Relaxed structures: NbN

The amount of Ta in strained NbN was varied, by putting it in place of one Nb atom in cells of 32, 16 and 8 atoms. In each cell the atoms and the lattice normal to the strained plane relaxed.

NbN (Amm2), under -1.2% of biaxial strain in the (10-10) plane, relaxed in PBE (VASP):
{"group": "Amm2", "cell": {"a": 2.846, "b": 2.924, "c": 5.163}, "sites": [["N", "2a", 0, 0, 0.3338], ["Nb", "2b", 0.5, 0, 0.6662]]}

Ta substituting for Nb in NbN (Amm2), under -1.2% of biaxial strain in the (10-10) plane, 6.25% Ta, relaxed in PBE (VASP):
{"group": "Fmm2", "cell": {"a": 11.386, "b": 11.697, "c": 10.325}, "sites": [["N", "8d", 0.1247, 0, 0.457], ["N", "8d", 0.125, 0, 0.9581], ["N", "16e", 0.1247, 0.1243, 0.2087], ["N", "16e", 0.125, 0.1251, 0.708], ["N", "16e", 0.1251, 0.25, 0.9582], ["Nb", "4a", 0, 0, 0.7918], ["Nb", "8b", 0.25, 0.25, 0.292], ["Nb", "8c", 0, 0.1248, 0.0418], ["Nb", "8c", 0, 0.1253, 0.5418], ["Nb", "8c", 0, 0.2498, 0.7922], ["Nb", "8d", 0.2495, 0, 0.7919], ["Nb", "16e", 0.25, 0.125, 0.5419], ["Ta", "4a", 0, 0, 0.292]]}

Ta substituting for Nb in NbN (Amm2), under -1.2% of biaxial strain in the (10-10) plane, 12.5% Ta, relaxed in PBE (VASP):
{"group": "Fmm2", "cell": {"a": 5.848, "b": 11.386, "c": 10.323}, "sites": [["N", "8c", 0, 0.1249, 0.5429], ["N", "8c", 0, 0.1251, 0.0418], ["N", "16e", 0.2485, 0.1247, 0.7914], ["Nb", "4a", 0, 0, 0.2077], ["Nb", "8b", 0.25, 0.25, 0.4581], ["Nb", "8c", 0, 0.2494, 0.2081], ["Nb", "8d", 0.2494, 0, 0.9583], ["Ta", "4a", 0, 0, 0.7081]]}

Ta substituting for Nb in NbN (Amm2), under -1.2% of biaxial strain in the (10-10) plane, 25% Ta, relaxed in PBE (VASP):
8
Lattice="2.9242 2.8464 0 -2.9242 2.8464 0 0 -2.8464 5.161" pbc="T T T"
N -1.462 2.846 0.867
N 1.462 2.846 0.867
Ta 0 1.423 1.723
Nb 0 4.27 1.727
N 0 0.005 3.429
N 0 2.841 3.429
Nb -1.466 1.423 4.3
Nb 1.466 1.423 4.3
